Relaxed structures from a DFT study of S on N's site in GaN (P63mc)

They can include metastable forms, forms that only their symmetry keeps from distorting, and reference structures, such as a clean host or a free molecule. Many lattices were held, and may come from another functional.

A supercell with the defect (36 Ga, 35 N and 1 S atoms, charge +1), relaxed in r2SCAN:
72
Lattice="9.567 0 0 4.7835 8.2853 0 0 0 10.3854" pbc="T T T"
Ga 4.786 4.605 0.007
Ga 9.569 7.367 0
N 3.215 1.842 1.95
N 6.347 1.842 1.95
S 9.564 1.839 1.921
N 7.952 4.623 1.949
N 11.177 4.623 1.95
N 6.386 7.335 1.949
N 12.742 7.335 1.949
N 4.781 4.6 1.96
N 9.564 7.362 1.959
Ga 4.781 0.918 2.597
Ga 3.192 3.683 2.603
Ga 6.37 3.683 2.603
Ga 4.781 6.435 2.603
Ga 7.97 6.442 2.597
Ga 11.158 6.442 2.597
Ga 1.811 0.791 2.701
Ga 7.751 0.791 2.701
Ga 9.564 3.933 2.701
N 4.786 0.921 4.549
N 7.977 6.447 4.549
N 11.163 6.447 4.549
N 1.621 0.909 4.602
N 7.952 0.909 4.602
N 3.192 3.685 4.552
N 6.38 3.685 4.552
N 9.57 3.712 4.602
N 4.786 6.445 4.552
Ga 9.57 1.844 5.183
Ga 3.215 1.858 5.216
Ga 6.357 1.858 5.216
Ga 4.786 4.605 5.198
Ga 7.951 4.619 5.216
Ga 11.188 4.619 5.216
Ga 6.38 7.34 5.216
Ga 12.759 7.34 5.216
Ga 9.57 7.367 5.199
N 9.564 1.839 7.145
N 3.202 1.848 7.152
N 6.36 1.848 7.152
N 4.781 4.601 7.153
N 7.954 4.609 7.152
N 11.175 4.609 7.152
N 6.375 7.344 7.152
N 12.754 7.344 7.152
N 9.564 7.362 7.151
Ga 1.619 0.903 7.732
Ga 7.943 0.903 7.732
Ga 9.564 3.711 7.732
Ga 4.781 0.914 7.798
Ga 3.192 3.684 7.8
Ga 6.369 3.684 7.8
Ga 4.781 6.435 7.8
Ga 7.974 6.444 7.798
Ga 11.155 6.444 7.798
N 1.627 0.905 9.686
N 4.786 0.92 9.749
N 7.945 0.906 9.686
N 9.57 3.719 9.686
N 7.978 6.448 9.749
N 11.162 6.448 9.749
N 3.191 3.684 9.756
N 6.381 3.684 9.755
N 4.786 6.447 9.755
Ga 9.57 1.843 10.043
Ga 3.194 1.842 10.372
Ga 6.378 1.842 10.372
Ga 7.975 4.608 10.372
Ga 11.164 4.608 10.372
Ga 6.383 7.366 10.372
Ga 12.756 7.366 10.372

A supercell with the defect (96 Ga, 95 N and 1 S atoms, charge +1), relaxed in r2SCAN:
192
Lattice="12.756 0 0 6.378 11.047 0 0 0 15.5782" pbc="T T T"
S 12.756 1.841 1.929
N 6.377 1.85 1.946
N 9.558 7.359 1.946
N 15.953 7.359 1.946
N 3.236 1.84 1.953
N 9.519 1.841 1.953
N 4.782 4.601 1.956
N 7.973 4.602 1.956
N 11.136 4.644 1.952
N 14.374 4.643 1.953
N 6.377 7.365 1.956
N 12.755 7.366 1.956
N 7.995 10.084 1.952
N 11.163 10.124 1.956
N 14.348 10.125 1.956
N 17.516 10.084 1.953
Ga 4.824 0.917 2.6
Ga 7.931 0.917 2.6
Ga 3.195 3.685 2.607
Ga 6.377 3.687 2.596
Ga 9.56 3.686 2.607
Ga 4.787 6.441 2.597
Ga 7.967 6.441 2.596
Ga 11.143 6.48 2.6
Ga 14.368 6.48 2.6
Ga 6.377 9.197 2.607
Ga 9.59 9.171 2.6
Ga 12.756 9.205 2.598
Ga 15.922 9.171 2.6
Ga 1.83 0.783 2.698
Ga 10.925 0.784 2.698
Ga 12.755 3.954 2.698
N 1.621 0.906 4.599
N 4.788 0.92 4.555
N 7.97 0.92 4.555
N 11.137 0.906 4.599
N 3.188 3.681 4.56
N 6.379 3.682 4.551
N 9.57 3.682 4.56
N 12.757 3.713 4.599
N 4.784 6.445 4.551
N 7.974 6.445 4.551
N 11.161 6.448 4.555
N 14.353 6.448 4.555
N 6.379 9.208 4.56
N 9.57 9.203 4.555
N 12.757 9.206 4.552
N 15.944 9.203 4.555
Ga 6.379 1.844 5.202
Ga 12.757 1.842 5.187
Ga 3.213 1.851 5.227
Ga 9.545 1.851 5.227
Ga 4.789 4.606 5.196
Ga 7.968 4.606 5.196
Ga 11.143 4.619 5.228
Ga 14.371 4.618 5.227
Ga 6.379 7.359 5.196
Ga 9.565 7.364 5.202
Ga 12.757 7.368 5.199
Ga 15.948 7.364 5.202
Ga 7.977 10.102 5.228
Ga 11.165 10.125 5.199
Ga 14.349 10.125 5.199
Ga 17.537 10.102 5.228
N 12.755 1.841 7.14
N 4.785 4.603 7.149
N 7.97 4.603 7.149
N 6.377 7.361 7.149
N 3.193 1.843 7.168
N 6.377 1.842 7.152
N 9.561 1.843 7.168
N 11.156 4.605 7.168
N 14.354 4.605 7.168
N 9.565 7.363 7.152
N 12.755 7.364 7.151
N 15.946 7.363 7.152
N 7.972 10.12 7.168
N 11.161 10.125 7.151
N 14.35 10.125 7.151
N 17.539 10.12 7.168
Ga 1.594 0.92 7.793
Ga 4.789 0.917 7.797
Ga 7.966 0.917 7.797
Ga 11.161 0.92 7.793
Ga 3.196 3.686 7.8
Ga 6.377 3.683 7.794
Ga 9.558 3.686 7.8
Ga 12.755 3.682 7.793
Ga 4.784 6.443 7.794
Ga 7.971 6.443 7.794
Ga 11.161 6.45 7.797
Ga 14.35 6.45 7.797
Ga 6.377 9.196 7.8
Ga 9.572 9.202 7.797
Ga 12.756 9.205 7.793
Ga 15.939 9.202 7.797
N 1.595 0.921 9.748
N 4.788 0.919 9.747
N 7.969 0.919 9.747
N 11.162 0.921 9.748
N 3.195 3.686 9.747
N 6.379 3.683 9.748
N 9.562 3.686 9.747
N 12.757 3.683 9.748
N 4.785 6.444 9.748
N 7.973 6.445 9.748
N 11.162 6.45 9.747
N 14.351 6.45 9.747
N 6.379 9.2 9.747
N 9.572 9.204 9.747
N 12.757 9.207 9.746
N 15.941 9.204 9.747
Ga 3.197 1.845 10.373
Ga 6.379 1.843 10.387
Ga 9.56 1.845 10.373
Ga 12.757 1.842 10.381
Ga 4.787 4.605 10.389
Ga 7.97 4.605 10.389
Ga 11.156 4.609 10.373
Ga 14.357 4.609 10.373
Ga 6.379 7.362 10.389
Ga 9.566 7.365 10.387
Ga 12.757 7.368 10.387
Ga 15.947 7.365 10.387
Ga 7.974 10.119 10.373
Ga 11.164 10.126 10.386
Ga 14.349 10.126 10.386
Ga 17.539 10.119 10.373
N 3.202 1.847 12.326
N 6.377 1.843 12.342
N 9.552 1.847 12.326
N 12.755 1.841 12.35
N 4.784 4.603 12.345
N 7.97 4.603 12.345
N 11.148 4.612 12.326
N 14.361 4.612 12.326
N 6.377 7.362 12.345
N 9.564 7.363 12.342
N 12.755 7.365 12.342
N 15.946 7.363 12.342
N 7.973 10.111 12.326
N 11.162 10.125 12.342
N 14.349 10.126 12.342
N 17.537 10.111 12.326
Ga 1.624 0.902 12.921
Ga 11.13 0.903 12.921
Ga 12.755 3.717 12.921
Ga 4.788 0.919 12.976
Ga 7.966 0.919 12.975
Ga 3.19 3.683 12.975
Ga 6.377 3.683 12.981
Ga 9.564 3.683 12.975
Ga 4.783 6.443 12.981
Ga 7.971 6.443 12.981
Ga 11.159 6.449 12.975
Ga 14.351 6.449 12.976
Ga 6.377 9.203 12.975
Ga 9.57 9.202 12.975
Ga 12.755 9.206 12.98
Ga 15.94 9.202 12.975
N 1.627 0.902 14.881
N 4.787 0.919 14.934
N 7.971 0.919 14.934
N 11.13 0.903 14.881
N 3.186 3.681 14.939
N 6.378 3.684 14.939
N 9.571 3.681 14.939
N 12.756 3.721 14.881
N 4.785 6.444 14.939
N 7.972 6.444 14.939
N 11.163 6.448 14.934
N 14.351 6.448 14.934
N 6.378 9.21 14.939
N 9.571 9.205 14.933
N 12.757 9.207 14.938
N 15.943 9.205 14.934
Ga 12.757 1.842 15.236
Ga 3.198 1.84 15.565
Ga 6.379 1.844 15.568
Ga 9.559 1.84 15.565
Ga 4.785 4.604 15.577
Ga 7.972 4.604 15.576
Ga 11.159 4.612 15.565
Ga 14.354 4.612 15.565
Ga 6.378 7.364 15.577
Ga 9.566 7.365 15.567
Ga 12.757 7.368 15.573
Ga 15.947 7.365 15.568
Ga 7.979 10.12 15.565
Ga 11.164 10.126 15.573
Ga 14.349 10.126 15.573
Ga 17.535 10.12 15.565

A supercell with the defect (36 Ga, 35 N and 1 S atoms, charge +1), relaxed in HSE06 with r2SCAN's correction to the forces for the k-mesh:
72
Lattice="9.5511 0 0 4.7755 8.2715 0 0 0 10.3603" pbc="T T T"
Ga 4.778 4.598 0.007
N 3.21 1.839 1.947
N 6.336 1.838 1.947
S 9.548 1.836 1.916
N 7.94 4.616 1.947
N 11.157 4.616 1.947
N 6.376 7.324 1.947
N 12.72 7.324 1.946
N 4.773 4.593 1.957
N 9.548 7.35 1.956
Ga 4.773 0.917 2.59
Ga 3.187 3.677 2.596
Ga 6.36 3.677 2.596
Ga 4.773 6.425 2.596
Ga 7.956 6.431 2.59
Ga 11.14 6.431 2.59
Ga 1.81 0.79 2.694
Ga 7.736 0.789 2.694
Ga 9.549 3.929 2.694
N 4.778 0.919 4.539
N 3.187 3.679 4.542
N 6.37 3.679 4.542
N 4.778 6.435 4.542
N 7.963 6.436 4.539
N 11.144 6.437 4.539
N 1.619 0.908 4.591
N 7.938 0.907 4.591
N 9.554 3.706 4.591
Ga 9.553 1.84 5.169
Ga 3.21 1.854 5.202
Ga 6.346 1.854 5.202
Ga 4.778 4.597 5.185
Ga 7.938 4.611 5.202
Ga 11.169 4.611 5.202
Ga 6.369 7.327 5.203
Ga 12.738 7.327 5.203
Ga 9.553 7.355 5.186
N 3.197 1.845 7.135
N 6.349 1.845 7.135
N 9.549 1.835 7.129
N 4.773 4.593 7.137
N 7.941 4.601 7.135
N 11.156 4.602 7.135
N 6.364 7.332 7.135
N 9.548 7.35 7.134
N 12.732 7.332 7.135
Ga 1.617 0.901 7.712
Ga 7.929 0.901 7.712
Ga 9.549 3.706 7.712
Ga 4.773 0.912 7.778
Ga 3.187 3.678 7.78
Ga 6.359 3.677 7.78
Ga 4.773 6.425 7.78
Ga 7.961 6.433 7.778
Ga 11.137 6.433 7.778
N 1.624 0.905 9.663
N 4.778 0.919 9.726
N 7.933 0.905 9.663
N 3.186 3.678 9.733
N 6.371 3.678 9.733
N 9.554 3.712 9.663
N 4.778 6.437 9.733
N 7.964 6.437 9.726
N 11.143 6.437 9.726
Ga 9.553 1.84 10.011
Ga 3.188 1.839 10.346
Ga 6.367 1.839 10.346
Ga 7.962 4.6 10.346
Ga 11.145 4.6 10.346
Ga 6.372 7.353 10.346
Ga 12.735 7.353 10.346
Ga 9.553 7.355 10.359

A supercell with the defect (36 Ga, 35 N and 1 S atoms, charge +1), relaxed in PBEsol with r2SCAN's correction to the forces for the k-mesh:
72
Lattice="9.5416 0 0 4.7708 8.2633 0 0 0 10.3637" pbc="T T T"
Ga 4.773 4.593 0.008
Ga 9.544 7.348 0
N 3.206 1.838 1.945
N 6.329 1.838 1.945
S 9.539 1.834 1.916
N 7.93 4.61 1.944
N 11.148 4.611 1.944
N 6.368 7.315 1.944
N 12.709 7.315 1.944
N 4.768 4.588 1.956
N 9.539 7.342 1.955
Ga 4.768 0.915 2.592
Ga 3.183 3.673 2.598
Ga 6.353 3.673 2.598
Ga 4.768 6.418 2.598
Ga 7.949 6.425 2.592
Ga 11.129 6.425 2.592
Ga 1.807 0.788 2.695
Ga 7.728 0.789 2.696
Ga 9.538 3.925 2.695
N 4.774 0.919 4.539
N 3.184 3.675 4.542
N 6.363 3.675 4.542
N 4.774 6.428 4.542
N 7.956 6.431 4.539
N 11.133 6.431 4.539
N 1.617 0.907 4.593
N 7.931 0.907 4.593
N 9.545 3.703 4.593
Ga 9.544 1.839 5.169
Ga 3.207 1.853 5.205
Ga 6.34 1.853 5.205
Ga 4.773 4.593 5.189
Ga 7.93 4.607 5.205
Ga 11.159 4.607 5.205
Ga 6.363 7.32 5.205
Ga 9.544 7.348 5.189
Ga 12.725 7.32 5.205
N 3.194 1.843 7.137
N 6.342 1.843 7.137
N 9.539 1.833 7.128
N 4.768 4.588 7.138
N 7.932 4.597 7.137
N 11.145 4.597 7.137
N 6.358 7.323 7.137
N 9.539 7.342 7.136
N 12.72 7.323 7.137
Ga 1.614 0.9 7.715
Ga 7.922 0.9 7.715
Ga 9.539 3.701 7.715
Ga 4.768 0.911 7.783
Ga 3.184 3.674 7.785
Ga 6.352 3.673 7.785
Ga 4.768 6.418 7.785
Ga 7.953 6.427 7.783
Ga 11.125 6.427 7.783
N 1.624 0.903 9.665
N 4.774 0.918 9.729
N 7.924 0.903 9.665
N 3.183 3.675 9.735
N 6.365 3.675 9.735
N 9.545 3.711 9.665
N 4.774 6.43 9.735
N 7.957 6.431 9.729
N 11.133 6.431 9.729
Ga 9.544 1.839 10.02
Ga 3.185 1.838 10.351
Ga 6.362 1.838 10.351
Ga 7.954 4.596 10.351
Ga 11.135 4.596 10.351
Ga 6.366 7.347 10.351
Ga 12.723 7.347 10.351
